Computed properties of Sr2CdIn3 (Cm)

Sr2CdIn3 was modelled from Sr2AuIn3 (Cm) by replacing Au by Cd.

Method
Structure relaxed by r2SCAN in our DFT code. Relaxed separately: the hybrid HSE06 (our DFT code).

Computing times, on virtual CPUs of a shared AMD EPYC server
Method | k-points | One run
r2SCAN (our DFT code) | 8×8×6 | 2.3 min on 1 CPU
TM (VASP) | 8×8×6 | not given
r2SCAN+SOC (our DFT code) | 8×8×6 | 3.6 min on 2 CPUs
HSE06 (our DFT code) | 7×7×5 | 90 s on 6 CPUs
HISS (our DFT code) | 7×7×5 | 92 s on 6 CPUs
One run is the wall time to compute the 6-atom cell from scratch, at fixed geometry with those k-points, plus any analysis of its bands, orbitals and charges, which differs between methods.

The plasma energy is the unscreened one, from the bands' slopes on the Fermi surface, which was sampled on a fine grid of its own, and not on the k-mesh. It is not the plasmon's energy, which is shifted by transitions between bands. Among metals that have been measured, Drude fits to optical data mostly come within 10% of such values for simple and noble metals. They are up to about 40% lower for transition metals and their compounds, and lower still for strongly correlated ones. The mean over directions is a root mean square. The resistivity is only the part that phonons cause in a perfect, ordered crystal, by the Boltzmann equation with harmonic phonons and no thermal expansion. In tests, half of 74 compounds measured 1.1 to 2 times r2SCAN's value, or 1.2 to 2.1 times PBEsol's, in part from their defects. A quarter measured more, carbides often several times as much, and a few about a third less than was computed. The mean over directions is the inverse of the mean conductivity, and is near a polycrystal's value. HSE06 tends to make a metal's bands too wide and its moments too large, so a GGA is often nearer to measurement.

Structure
Monoclinic, Cm (No. 8), with a = 11.860 Å, b = 5.044 Å, c = 8.139 Å, β = 133.3°
Sr 2a (0.0049, 0, 0.001), 2a (0.0885, 0, 0.583)
In 2a (0.3862, 0, 0.573), 2a (0.7056, 0, 0.396), 2a (0.7121, 0, 0.014)
Cd 2a (0.3800, 0, 0.185)

Properties
Method | Formation energy (eV/atom) | Volume per atom (Å³) | Resistivity from phonons at 300 K (mean over directions), in μΩ cm | Drude plasma energy (mean over directions), in eV
r2SCAN | −0.568 | 29.52 | 36.6 | 3.14
HSE06 | −0.500 | 29.78 | n/a | n/a

It has no band gap in r2SCAN. It has none in HSE06 or HISS either.

Stability
At 0 K, r2SCAN finds no imaginary vibration in a supercell of 108 atoms.